Relaxed structures: Ge3Si3N8

In Ge3Si3N8, one N atom in 16 (site 1 of 8) was replaced by C, O or S. All runs used one cell of 28 atoms, in which the atoms and the lattice relaxed.

C substituting for N (site 1 of 8) in Ge3Si3N8 (Pm), 1 in 16, spin-polarized, relaxed in PBE (Quantum ESPRESSO):
28
Lattice="0 -6.0224 0 7.9653 0 0.0274 -3.9589 3.0112 6.8729" pbc="T T T"
N 5.457 0 0.141
N 5.549 -3.011 0.168
Ge 5.42 -4.517 1.183
Ge 5.42 -1.505 1.183
Si 2.333 -4.521 1.568
Si 2.333 -1.502 1.568
N 1.518 -3.011 2.022
N 1.526 0 1.99
N -1.079 -4.518 2.267
N 3.933 -4.513 2.28
N -1.079 -1.504 2.267
N 3.933 -1.509 2.28
Ge -0.193 -3.011 2.792
Ge -0.173 0 2.785
Ge 4.215 -1.514 4.122
Ge 4.215 1.514 4.122
N 0.013 -3.011 4.664
N 5.142 -3.011 4.691
C 0.016 0 4.671
N 5.056 0 4.749
N 2.485 -1.522 4.835
N 2.485 1.522 4.835
Si 1.659 -3.011 5.288
Si 1.722 0 5.317
Si -1.415 -3.011 5.717
Si -1.478 0 5.74
N -1.46 -1.512 6.68
N -1.46 1.512 6.68

O substituting for N (site 1 of 8) in Ge3Si3N8 (Pm), 1 in 16, relaxed in PBE (Quantum ESPRESSO):
28
Lattice="0 -6.0311 0 7.8686 0 -0.007 -3.9408 3.0156 6.9992" pbc="T T T"
N 5.428 0 0.119
N 5.515 -3.016 0.154
Ge 5.366 -4.523 1.183
Ge 5.366 -1.508 1.183
Si 2.297 -4.523 1.53
Si 2.297 -1.508 1.53
N 1.51 0 1.855
N 1.481 -3.016 1.998
N 3.874 -4.521 2.285
N 3.874 -1.51 2.285
N -1.097 -4.521 2.366
N -1.097 -1.511 2.366
Ge -0.123 0 2.804
Ge -0.195 -3.016 2.866
Ge 4.139 -1.506 4.133
Ge 4.139 1.506 4.133
N -0.023 -3.016 4.745
N 5.051 0 4.744
N 5.01 -3.016 4.756
N 2.389 -1.497 4.877
N 2.389 1.497 4.877
O 0.001 0 5.067
Si 1.602 -3.016 5.38
Si 1.651 0 5.441
Si -1.437 -3.016 5.799
Si -1.476 0 5.879
N -1.471 -1.511 6.768
N -1.471 1.511 6.768

S substituting for N (site 1 of 8) in Ge3Si3N8 (Pm), 1 in 16, relaxed in PBE (Quantum ESPRESSO):
28
Lattice="0 -6.077 0 8.1412 0 0.0522 -4.0255 3.0385 6.9646" pbc="T T T"
N 5.523 -3.039 0.167
N 5.497 0 0.173
Ge 5.498 -4.553 1.214
Ge 5.498 -1.524 1.214
Si 2.44 -4.545 1.639
Si 2.44 -1.532 1.639
N -1.066 -4.511 2.133
N 1.614 -3.039 2.098
N -1.066 -1.566 2.133
N 1.657 0 2.057
N 4.038 -4.552 2.359
N 4.038 -1.525 2.359
Ge -0.179 0 2.358
Ge -0.17 -3.039 2.856
Ge 4.337 -1.551 4.222
Ge 4.337 1.551 4.222
S -0.017 0 4.624
N 0.043 -3.039 4.783
N 5.331 -3.039 4.777
N 5.135 0 4.893
N 2.601 -1.554 4.999
N 2.601 1.554 4.999
Si 1.685 -3.039 5.41
Si 1.941 0 5.482
Si -1.403 -3.039 5.809
Si -1.694 0 5.973
N -1.52 -1.531 6.821
N -1.52 1.531 6.821
